Relaxed structures: KAgO2

One point defect at a time was put into KAgO2: O vacancy; K vacancy; Ag vacancy. The perfect cell has 32 atoms. Its lattice was held, and the atoms relaxed.

KAgO2 (Pmmm), relaxed in r2SCAN:
{"group": "Pmmm", "cell": {"a": 2.984, "b": 3.576, "c": 5.868}, "sites": [["Ag", "1g", 0, 0.5, 0.5], ["K", "1a", 0, 0, 0], ["O", "2t", 0.5, 0.5, 0.2709]]}

KAgO2 (Pmmm), relaxed in r2SCAN+D3(BJ)-ATM:
{"group": "Pmmm", "cell": {"a": 2.977, "b": 3.529, "c": 5.853}, "sites": [["Ag", "1g", 0, 0.5, 0.5], ["K", "1a", 0, 0, 0], ["O", "2t", 0.5, 0.5, 0.2704]]}

A neutral O vacancy in KAgO2 (Pmmm), 32-atom cell, relaxed in r2SCAN:
{"group": "Fmm2", "cell": {"a": 11.934, "b": 14.305, "c": 11.735}, "sites": [["Ag", "8d", 0.1202, 0, 0.504], ["Ag", "8d", 0.1263, 0, 0.0004], ["Ag", "16e", 0.1251, 0.2461, 0.4989], ["K", "16e", 0.1247, 0.1227, 0.7531], ["K", "16e", 0.1279, 0.1283, 0.2443], ["O", "4a", 0, 0, 0.1164], ["O", "4a", 0, 0, 0.6182], ["O", "4a", 0, 0, 0.8859], ["O", "8b", 0.25, 0.25, 0.1133], ["O", "8b", 0.25, 0.25, 0.3844], ["O", "8c", 0, 0.2418, 0.3843], ["O", "8c", 0, 0.2453, 0.6134], ["O", "8d", 0.2444, 0, 0.1195], ["O", "8d", 0.247, 0, 0.3854]]}

A neutral O vacancy in KAgO2 (Pmmm), 32-atom cell, relaxed in PBEsol:
{"group": "Fmm2", "cell": {"a": 11.907, "b": 14.375, "c": 11.618}, "sites": [["Ag", "8d", 0.1199, 0, 0.5042], ["Ag", "8d", 0.1264, 0, 0.0004], ["Ag", "16e", 0.1251, 0.2457, 0.4988], ["K", "16e", 0.1247, 0.1226, 0.7533], ["K", "16e", 0.128, 0.1283, 0.244], ["O", "4a", 0, 0, 0.1167], ["O", "4a", 0, 0, 0.6191], ["O", "4a", 0, 0, 0.8855], ["O", "8b", 0.25, 0.25, 0.1137], ["O", "8b", 0.25, 0.25, 0.3838], ["O", "8c", 0, 0.2415, 0.3837], ["O", "8c", 0, 0.2447, 0.6138], ["O", "8d", 0.2446, 0, 0.12], ["O", "8d", 0.2466, 0, 0.3853]]}

A neutral O vacancy in KAgO2 (Pmmm), 32-atom cell, relaxed in r2SCAN+D3(BJ)-ATM:
{"group": "Fmm2", "cell": {"a": 11.907, "b": 14.118, "c": 11.706}, "sites": [["Ag", "8d", 0.1199, 0, 0.5035], ["Ag", "8d", 0.1264, 0, 0], ["Ag", "16e", 0.1251, 0.2462, 0.4991], ["K", "16e", 0.1248, 0.123, 0.7528], ["K", "16e", 0.1278, 0.1279, 0.2449], ["O", "4a", 0, 0, 0.1163], ["O", "4a", 0, 0, 0.6183], ["O", "4a", 0, 0, 0.8854], ["O", "8b", 0.25, 0.25, 0.1138], ["O", "8b", 0.25, 0.25, 0.3843], ["O", "8c", 0, 0.2418, 0.3843], ["O", "8c", 0, 0.2456, 0.6139], ["O", "8d", 0.2447, 0, 0.1193], ["O", "8d", 0.2468, 0, 0.3848]]}

A neutral K vacancy in KAgO2 (Pmmm), 32-atom cell, spin-polarized, relaxed in r2SCAN:
{"group": "Fmmm", "cell": {"a": 11.735, "b": 11.934, "c": 14.305}, "sites": [["Ag", "16j", 0.25, 0.25, 0.1289], ["Ag", "16n", 0.2491, 0, 0.3724], ["K", "4b", 0, 0, 0.5], ["K", "8c", 0, 0.25, 0.25], ["K", "8h", 0, 0.2105, 0], ["K", "8i", 0, 0, 0.2443], ["O", "32p", 0.1357, 0.1255, 0.3734], ["O", "32p", 0.1383, 0.1249, 0.1315]]}

A neutral K vacancy in KAgO2 (Pmmm), 32-atom cell, spin-polarized, relaxed in PBEsol:
{"group": "Fmmm", "cell": {"a": 11.618, "b": 11.907, "c": 14.375}, "sites": [["Ag", "16j", 0.25, 0.25, 0.1297], ["Ag", "16n", 0.2493, 0, 0.3715], ["K", "4b", 0, 0, 0.5], ["K", "8c", 0, 0.25, 0.25], ["K", "8h", 0, 0.2054, 0], ["K", "8i", 0, 0, 0.2445], ["O", "32p", 0.1355, 0.1253, 0.3726], ["O", "32p", 0.1377, 0.1249, 0.132]]}

A neutral K vacancy in KAgO2 (Pmmm), 32-atom cell, spin-polarized, relaxed in r2SCAN+D3(BJ)-ATM:
{"group": "Fmmm", "cell": {"a": 11.706, "b": 11.907, "c": 14.118}, "sites": [["Ag", "16j", 0.25, 0.25, 0.1282], ["Ag", "16n", 0.249, 0, 0.3731], ["K", "4b", 0, 0, 0.5], ["K", "8c", 0, 0.25, 0.25], ["K", "8h", 0, 0.2135, 0], ["K", "8i", 0, 0, 0.2439], ["O", "32p", 0.1353, 0.1256, 0.374], ["O", "32p", 0.1381, 0.1248, 0.1309]]}

A neutral Ag vacancy in KAgO2 (Pmmm), 32-atom cell, spin-polarized, relaxed in r2SCAN:
{"group": "Fmmm", "cell": {"a": 11.735, "b": 11.934, "c": 14.305}, "sites": [["Ag", "4b", 0, 0, 0.5], ["Ag", "8c", 0, 0.25, 0.25], ["Ag", "8h", 0, 0.2481, 0.5], ["Ag", "8i", 0, 0, 0.2542], ["K", "16j", 0.25, 0.25, 0.129], ["K", "16n", 0.2385, 0, 0.1225], ["O", "16o", 0.1157, 0.1243, 0.5], ["O", "16o", 0.1162, 0.1335, 0], ["O", "32p", 0.1145, 0.125, 0.2529]]}

A neutral Ag vacancy in KAgO2 (Pmmm), 32-atom cell, spin-polarized, relaxed in PBEsol:
{"group": "Fmmm", "cell": {"a": 11.618, "b": 11.907, "c": 14.375}, "sites": [["Ag", "4b", 0, 0, 0.5], ["Ag", "8c", 0, 0.25, 0.25], ["Ag", "8h", 0, 0.2478, 0], ["Ag", "8i", 0, 0, 0.258], ["K", "16j", 0.25, 0.25, 0.1274], ["K", "16n", 0.228, 0, 0.1175], ["O", "16o", 0.1135, 0.1244, 0.5], ["O", "16o", 0.1235, 0.143, 0], ["O", "32p", 0.1143, 0.1248, 0.2551]]}

A neutral Ag vacancy in KAgO2 (Pmmm), 32-atom cell, spin-polarized, relaxed in r2SCAN+D3(BJ)-ATM:
{"group": "Fmmm", "cell": {"a": 11.706, "b": 11.907, "c": 14.118}, "sites": [["Ag", "4b", 0, 0, 0.5], ["Ag", "8c", 0, 0.25, 0.25], ["Ag", "8h", 0, 0.2487, 0.5], ["Ag", "8i", 0, 0, 0.254], ["K", "16j", 0.25, 0.25, 0.1287], ["K", "16n", 0.2392, 0, 0.1227], ["O", "16o", 0.1158, 0.1324, 0], ["O", "16o", 0.1159, 0.1246, 0.5], ["O", "32p", 0.1148, 0.125, 0.2528]]}
